Crystal record: Nb2MnCo3 (P63/mmc)

Nb2MnCo3 was modelled from Nb2FeCo3 (P63/mmc) by replacing Fe by Mn.

How was it computed?
The geometry is from r2SCAN (VASP, 500 eV cutoff) under symmetry constraints. Values from PBEsol (VASP) and the machine-learned potential PET-OMat-S follow a separate relaxation.

Computing times, on virtual CPUs of a shared Intel Xeon server
Method | k-points | One run
r2SCAN (VASP) | 8×8×4 | 4.3 min on 16 CPUs
PBEsol (VASP) | 8×8×4 | 3 min on 8 CPUs
PET-OMat-S | n/a | under 1 s on 1 CPU
One run is the wall time to compute the 12-atom cell from scratch, at fixed geometry with those k-points, plus any analysis of its bands, orbitals and charges, which differs between methods.

r2SCAN tends to overstate a metal's moments. The formation energy's elemental references include antiferromagnetic fcc Mn. The density of states is a broadened average over interpolated bands, and can be 20% or more from the value at the Fermi level itself. The spins were started parallel, and another order may lie lower.

Where are the atoms?
The crystal is hexagonal, P63/mmc (No. 194), with a = 4.876 Å, c = 7.727 Å. Its sites are Mn 2a (0, 0, 0); Co 6h (0.3412, 0.1706, 1/4); Nb 4f (1/3, 2/3, 0.051).

What is known of its stability?
At 0 K, PET-OMat-S finds no imaginary vibration in a supercell of 48 atoms.

What does the calculation predict?
Property | r2SCAN | PBEsol | PET-OMat-S
Formation energy (eV/atom) | −0.075 | −0.223 | −0.186
Spin moment per atom (μB) | 1.05 | 0.26 | n/a
Volume per atom (Å³) | 13.26 | 12.34 | 12.86
Bulk modulus (GPa) | n/a | n/a | 196
Density of states within 0.4 eV of E_F (states/eV per atom) | 1.22 | 1.30 | n/a

It has no band gap in r2SCAN, and the states at the Fermi level are mainly Co d and Nb d.